Relaxed structures: Ru

In pure Ru, one Ru atom in 27 was replaced by V or Fe. All runs used one cell of 27 atoms, in which the atoms and the lattice relaxed.

V substituting for Ru in Ru (Fm-3m), 1 in 27, relaxed in PBEsol (Quantum ESPRESSO):
{"group": "Fm-3m", "cell": {"a": 11.296}, "sites": [["Ru", "24e", 0, 0, 0.3327], ["Ru", "32f", 0.1668, 0.1668, 0.3332], ["Ru", "48h", 0, 0.1662, 0.1662], ["V", "4a", 0, 0, 0]]}

Fe substituting for Ru in Ru (Fm-3m), 1 in 27, spin-polarized, relaxed in PBEsol (Quantum ESPRESSO):
{"group": "Fm-3m", "cell": {"a": 11.277}, "sites": [["Fe", "4a", 0, 0, 0], ["Ru", "24e", 0, 0, 0.333], ["Ru", "32f", 0.1666, 0.1666, 0.3334], ["Ru", "48h", 0, 0.1662, 0.1662]]}
